Relaxed structures: GeS2

Hydrostatic pressure was applied to GeS2. The atoms and the lattice relaxed at each pressure.

GeS2 (I-42d), relaxed in BEEF-vdW (VASP):
{"group": "I-42d", "cell": {"a": 5.759, "c": 9.202}, "sites": [["Ge", "4a", 0, 0, 0], ["S", "8d", 0.2258, 0.75, 0.125]]}

GeS2 (I-42d), at 2 GPa, relaxed in r2SCAN (VASP):
{"group": "I-42d", "cell": {"a": 5.39, "c": 9.217}, "sites": [["Ge", "4a", 0, 0, 0], ["S", "8d", 0.2469, 0.75, 0.125]]}

GeS2 (I-42d), at 2 GPa, relaxed in PBEsol (VASP):
{"group": "I-42d", "cell": {"a": 5.232, "c": 9.346}, "sites": [["Ge", "4a", 0, 0, 0], ["S", "8d", 0.2396, 0.75, 0.625]]}

GeS2 (I-42d), at 2 GPa, relaxed in LDA (GPAW) (doubtful: it relaxed to a cell whose proportions differ from the given one's by over 8%):
{"group": "I-42d", "cell": {"a": 5.073, "c": 9.492}, "sites": [["Ge", "4a", 0, 0, 0], ["S", "8d", 0.2287, 0.75, 0.625]]}

GeS2 (I-42d), at 2 GPa, relaxed in BEEF-vdW (VASP):
{"group": "I-42d", "cell": {"a": 5.482, "c": 9.289}, "sites": [["Ge", "4a", 0, 0, 0], ["S", "8d", 0.2446, 0.75, 0.125]]}

GeS2 (I-42d), at 4 GPa, relaxed in r2SCAN (VASP):
{"group": "I-42d", "cell": {"a": 5.178, "c": 9.412}, "sites": [["Ge", "4a", 0, 0, 0], ["S", "8d", 0.2395, 0.75, 0.625]]}

GeS2 (I-42d), at 4 GPa, relaxed in PBEsol (VASP):
{"group": "I-42d", "cell": {"a": 5.04, "c": 9.497}, "sites": [["Ge", "4a", 0, 0, 0], ["S", "8d", 0.2263, 0.75, 0.625]]}

GeS2 (I-42d), at 4 GPa, relaxed in LDA (GPAW):
{"group": "I-42d", "cell": {"a": 4.951, "c": 9.528}, "sites": [["Ge", "4a", 0, 0, 0], ["S", "8d", 0.2194, 0.75, 0.625]]}

GeS2 (I-42d), at 4 GPa, relaxed in BEEF-vdW (VASP):
{"group": "I-42d", "cell": {"a": 5.227, "c": 9.502}, "sites": [["Ge", "4a", 0, 0, 0], ["S", "8d", 0.2388, 0.75, 0.625]]}

GeS2 (I-42d), at 6 GPa, relaxed in r2SCAN (VASP):
{"group": "I-42d", "cell": {"a": 5.052, "c": 9.478}, "sites": [["Ge", "4a", 0, 0, 0], ["S", "8d", 0.2309, 0.75, 0.625]]}

GeS2 (I-42d), at 6 GPa, relaxed in PBEsol (VASP):
{"group": "I-42d", "cell": {"a": 4.937, "c": 9.509}, "sites": [["Ge", "4a", 0, 0, 0], ["S", "8d", 0.2182, 0.75, 0.625]]}

GeS2 (I-42d), at 6 GPa, relaxed in LDA (GPAW):
{"group": "I-42d", "cell": {"a": 4.872, "c": 9.505}, "sites": [["Ge", "4a", 0, 0, 0], ["S", "8d", 0.213, 0.75, 0.625]]}

GeS2 (I-42d), at 6 GPa, relaxed in BEEF-vdW (VASP):
{"group": "I-42d", "cell": {"a": 5.077, "c": 9.585}, "sites": [["Ge", "4a", 0, 0, 0], ["S", "8d", 0.2286, 0.75, 0.625]]}
